Relaxed structures: Co4HfZrSi4

In Co4HfZrSi4, every Si atom was replaced by V or Ni. Each began in the structure of Co4HfZrSi4, and the atoms and the lattice relaxed within its symmetry.

Co4HfZrNi4 (Cmmm), held on the lattice of Co4HfZrSi4, spin-polarized, relaxed in PBEsol:
{"group": "Cmmm", "cell": {"a": 5.228, "b": 9.558, "c": 5.227}, "sites": [["Co", "8m", 0.25, 0.25, 0.2511], ["Hf", "2c", 0, 0.5, 0.5], ["Ni", "4i", 0, 0.3878, 0], ["Ni", "4j", 0, 0.1118, 0.5], ["Zr", "2a", 0, 0, 0]]}
